Trigonal Ag3Cu4Al3 from first principles

The starting structure is that of Al (P6_3/mmc), with 2/5 of the Al replaced by Cu and 3/10 of the Al replaced by Ag in one ordered arrangement.

Method
The geometry is from r2SCAN (VASP, 500 eV cutoff) under symmetry constraints. Values from the machine-learned potential PET-MAD-S 1.6 follow a separate relaxation.

Computing times, on virtual CPUs of a shared server
Method | k-points | One run
r2SCAN (VASP) | 13×13×2 | not given
r2SCAN (GPAW) | 13×13×2 | 2 min on 8 CPUs
LAK (VASP) | 13×13×2 | not given
PET-MAD-S 1.6 | n/a | under 1 s on 1 CPU
One run is the wall time to compute the 10-atom cell from scratch, at fixed geometry with those k-points, plus any analysis of its bands, orbitals and charges, which differs between methods.

The density of states is a broadened average over interpolated bands, and can be 20% or more from the value at the Fermi level itself. The orbitals' densities at the program's own Fermi level add up to more than the r2SCAN density of states. Two such values in three are over 10% too low, and some by half.

Structure
The crystal is trigonal, P3m1 (No. 156), with a = 2.801 Å, c = 21.209 Å. Its sites are Al 1b (1/3, 2/3, 0.3387), 1b (1/3, 2/3, 0.5545), 1b (1/3, 2/3, 0.9479); Cu 1a (0, 0, 0.0399), 1a (0, 0, 0.2479), 1b (1/3, 2/3, 0.7646), 1a (0, 0, 0.8555); Ag 1b (1/3, 2/3, 0.1439), 1a (0, 0, 0.4464), 1a (0, 0, 0.6608).

Properties
Method | Formation energy (eV/atom) | Volume per atom (Å³) | Bulk modulus (GPa) | Density of states at E_F (states/eV per atom)
r2SCAN | 0.001 | 14.41 | n/a | 0.19
PET-MAD-S 1.6 | 0.013 | 14.48 | 107 | n/a

It has no band gap in r2SCAN.

Stability
At 0 K, PET-MAD-S 1.6 finds no imaginary vibration in a supercell of 40 atoms.